Relaxed structures: BN

One point defect at a time was put into BN: B vacancy; N vacancy; H interstitial. The perfect cell has 24 atoms. Its lattice was held, and the atoms relaxed.

A neutral H interstitial in BN (Fmm2), 24-atom cell, spin-polarized, relaxed in rev-vdW-DF2 (VASP):
25
Lattice="0 6.5578 0 3.7686 3.2789 4.3445 3.7686 3.2789 -4.3445" pbc="T T T"
B 3.768 3.364 -4.342
N 3.77 6.668 -3.62
B 2.512 3.366 -2.182
B 3.763 6.608 -2.176
B 5.023 9.921 -2.175
N 2.512 6.548 -1.452
N 1.259 3.377 -1.449
N 3.766 3.377 -1.449
N 5.025 6.637 -1.449
B 1.231 3.366 -0.021
B 3.794 3.366 -0.021
B 2.512 6.482 -0.008
B 5.025 6.643 0.003
B 6.281 9.955 -0.003
N 2.512 2.984 0.73
N 1.255 6.606 0.725
N 3.77 6.606 0.725
N 6.281 6.66 0.72
N 5.024 9.947 0.724
H 2.512 8.481 0.755
B 2.512 3.326 2.217
B 3.77 6.642 2.17
B 5.03 9.887 2.168
N 3.768 3.358 2.896
N 2.512 6.654 2.896
